Relaxed structures: Cu4ZnAl

Films of Cu4ZnAl with (010) faces were cut to different thicknesses. Each has the bulk's composition, and bare surfaces. Indices refer to the conventional cell of the ordered crystal (C2/m). The in-plane lattice was held at the bulk's, and all atoms relaxed.

Cu4ZnAl (C2/m), relaxed in r2SCAN:
{"group": "C2/m", "cell": {"a": 8.31, "b": 3.491, "c": 5.331, "beta": 108.58}, "sites": [["Al", "2c", 0, 0, 0.5], ["Cu", "4i", 0.1659, 0.5, 0.8334], ["Cu", "4i", 0.1688, 0.5, 0.3337], ["Zn", "2a", 0, 0, 0]]}

Cu4ZnAl (C2/m), relaxed in PBEsol:
{"group": "C2/m", "cell": {"a": 8.263, "b": 3.5, "c": 5.301, "beta": 108.65}, "sites": [["Al", "2c", 0, 0, 0.5], ["Cu", "4i", 0.1661, 0.5, 0.8337], ["Cu", "4i", 0.1686, 0.5, 0.3335], ["Zn", "2a", 0, 0, 0]]}

Cu4ZnAl (C2/m), relaxed in r2SCAN+D3(BJ):
{"group": "C2/m", "cell": {"a": 8.252, "b": 3.462, "c": 5.292, "beta": 108.58}, "sites": [["Al", "2c", 0, 0, 0.5], ["Cu", "4i", 0.1659, 0.5, 0.8335], ["Cu", "4i", 0.1686, 0.5, 0.3336], ["Zn", "2a", 0, 0, 0]]}

The (010) surface of Cu4ZnAl (C2/m), 3.5 Å film, relaxed in r2SCAN:
12
Lattice="5.3261 -0.0233 0 -2.6158 7.8817 0 0 0 14.7389" pbc="T T F"
Zn -1.308 3.941 6.452
Al 1.355 3.929 6.463
Cu 1.345 1.278 6.589
Cu 4.001 1.26 6.605
Cu -1.291 6.598 6.605
Cu 1.365 6.58 6.589
Cu 2.673 2.639 8.15
Cu 0.017 2.657 8.133
Cu 0.037 5.219 8.15
Cu 2.693 5.201 8.133
Zn 0 0 8.286
Al 2.663 -0.012 8.276

The (010) surface of Cu4ZnAl (C2/m), 3.5 Å film, relaxed in PBEsol:
12
Lattice="5.3054 -0.0229 0 -2.6052 7.8531 0 0 0 14.7389" pbc="T T F"
Zn -1.303 3.927 6.455
Al 1.35 3.915 6.465
Cu 1.339 1.273 6.585
Cu 3.986 1.26 6.6
Cu -1.285 6.57 6.6
Cu 1.361 6.558 6.585
Cu 0.017 2.643 8.139
Cu 2.683 5.187 8.139
Cu 2.664 2.631 8.154
Cu 0.037 5.199 8.154
Zn 0 0 8.284
Al 2.653 -0.011 8.274

The (010) surface of Cu4ZnAl (C2/m), 3.5 Å film, relaxed in r2SCAN+D3(BJ):
12
Lattice="5.2882 -0.0227 0 -2.5966 7.8285 0 0 0 14.7389" pbc="T T F"
Zn -1.298 3.914 6.445
Al 1.346 3.903 6.458
Cu 1.334 1.273 6.575
Cu 3.973 1.256 6.59
Cu -1.281 6.549 6.59
Cu 1.358 6.533 6.575
Cu 0.017 2.635 8.149
Cu 2.674 5.171 8.149
Cu 2.656 2.618 8.164
Cu 0.035 5.187 8.164
Zn 0 0 8.294
Al 2.644 -0.011 8.281

The (010) surface of Cu4ZnAl (C2/m), 5.2 Å film, relaxed in r2SCAN:
18
Lattice="5.3261 -0.0233 0 -2.6158 7.8817 0 0 0 16.4778" pbc="T T F"
Cu 1.335 1.299 6.548
Zn -1.308 3.941 6.528
Al 1.355 3.929 6.546
Cu 1.375 6.559 6.548
Cu 3.997 1.27 6.554
Cu -1.286 6.589 6.554
Zn 0 0 8.239
Al 2.663 -0.012 8.239
Cu 0.009 2.608 8.239
Cu 2.679 2.587 8.239
Cu 0.031 5.271 8.239
Cu 2.702 5.251 8.239
Cu 1.335 1.299 9.93
Cu 3.997 1.27 9.923
Al 1.355 3.929 9.931
Cu -1.286 6.589 9.923
Cu 1.375 6.559 9.93
Zn -1.308 3.941 9.95

The (010) surface of Cu4ZnAl (C2/m), 5.2 Å film, relaxed in PBEsol:
18
Lattice="5.3054 -0.0229 0 -2.6052 7.8531 0 0 0 16.4778" pbc="T T F"
Cu 1.332 1.291 6.546
Zn -1.303 3.927 6.53
Al 1.35 3.915 6.539
Cu 1.368 6.539 6.546
Cu 3.981 1.269 6.552
Cu -1.281 6.561 6.552
Zn 0 0 8.239
Al 2.653 -0.011 8.239
Cu 0.012 2.597 8.239
Cu 2.669 2.582 8.239
Cu 0.032 5.249 8.239
Cu 2.688 5.234 8.239
Cu 1.332 1.291 9.931
Cu 3.981 1.269 9.925
Zn -1.303 3.927 9.948
Al 1.35 3.915 9.939
Cu 1.368 6.539 9.931
Cu -1.281 6.561 9.925

The (010) surface of Cu4ZnAl (C2/m), 5.2 Å film, relaxed in r2SCAN+D3(BJ):
18
Lattice="5.2882 -0.0227 0 -2.5966 7.8285 0 0 0 16.4778" pbc="T T F"
Cu 1.327 1.288 6.537
Cu 3.967 1.264 6.544
Zn -1.298 3.914 6.517
Al 1.346 3.903 6.532
Cu -1.276 6.542 6.544
Cu 1.364 6.518 6.537
Zn 0 0 8.239
Al 2.644 -0.011 8.239
Cu 0.01 2.591 8.239
Cu 2.658 2.573 8.239
Cu 0.033 5.232 8.239
Cu 2.681 5.215 8.239
Cu 1.327 1.288 9.941
Cu 3.967 1.264 9.934
Al 1.346 3.903 9.945
Cu -1.276 6.542 9.934
Cu 1.364 6.518 9.941
Zn -1.298 3.914 9.961

The (010) surface of Cu4ZnAl (C2/m), 7.0 Å film, relaxed in r2SCAN:
24
Lattice="5.3261 -0.0233 0 -2.6158 7.8817 0 0 0 18.2167" pbc="T T F"
Zn -1.308 3.941 6.524
Al 1.355 3.929 6.511
Cu 1.337 1.29 6.555
Cu 4.007 1.257 6.563
Cu -1.297 6.602 6.563
Cu 1.373 6.569 6.555
Cu 0.02 2.609 8.226
Cu 2.681 2.589 8.226
Cu 2.691 5.25 8.226
Cu 0.03 5.27 8.226
Zn 0 0 8.267
Al 2.663 -0.012 8.263
Zn -1.308 3.941 9.95
Cu 1.338 1.329 9.99
Cu 3.999 1.309 9.991
Al 1.355 3.929 9.954
Cu -1.288 6.55 9.991
Cu 1.373 6.53 9.99
Zn 0 0 11.693
Al 2.663 -0.012 11.706
Cu 2.681 2.628 11.662
Cu 0.011 2.661 11.654
Cu 0.029 5.231 11.662
Cu 2.699 5.198 11.654

The (010) surface of Cu4ZnAl (C2/m), 7.0 Å film, relaxed in PBEsol:
24
Lattice="5.3054 -0.0229 0 -2.6052 7.8531 0 0 0 18.2167" pbc="T T F"
Zn -1.303 3.927 6.524
Al 1.35 3.915 6.504
Cu 1.331 1.286 6.556
Cu 3.991 1.26 6.562
Cu 1.369 6.544 6.556
Cu -1.291 6.57 6.562
Cu 0.02 2.601 8.228
Cu 2.67 2.583 8.229
Cu 0.03 5.248 8.229
Cu 2.68 5.229 8.228
Zn 0 0 8.267
Al 2.653 -0.011 8.258
Zn -1.303 3.927 9.95
Cu 1.332 1.321 9.987
Cu 3.983 1.303 9.989
Al 1.35 3.915 9.958
Cu -1.283 6.528 9.989
Cu 1.368 6.509 9.987
Zn 0 0 11.693
Al 2.653 -0.011 11.713
Cu 0.012 2.643 11.655
Cu 2.672 2.618 11.661
Cu 0.029 5.212 11.661
Cu 2.689 5.187 11.655

The (010) surface of Cu4ZnAl (C2/m), 7.0 Å film, relaxed in r2SCAN+D3(BJ):
24
Lattice="5.2882 -0.0227 0 -2.5966 7.8285 0 0 0 18.2167" pbc="T T F"
Cu 1.326 1.287 6.543
Zn -1.298 3.914 6.501
Al 1.346 3.903 6.482
Cu 1.366 6.519 6.543
Cu 3.975 1.259 6.551
Cu -1.283 6.547 6.551
Al 2.644 -0.011 8.249
Cu 0.019 2.599 8.229
Cu 2.659 2.58 8.23
Cu 0.033 5.225 8.23
Cu 2.672 5.207 8.229
Zn 0 0 8.256
Cu 1.331 1.311 9.987
Cu 3.971 1.293 9.988
Zn -1.298 3.914 9.961
Al 1.346 3.903 9.968
Cu -1.279 6.513 9.988
Cu 1.36 6.495 9.987
Zn 0 0 11.715
Al 2.644 -0.011 11.735
Cu 0.015 2.632 11.666
Cu 2.664 2.604 11.674
Cu 0.028 5.201 11.674
Cu 2.677 5.173 11.666
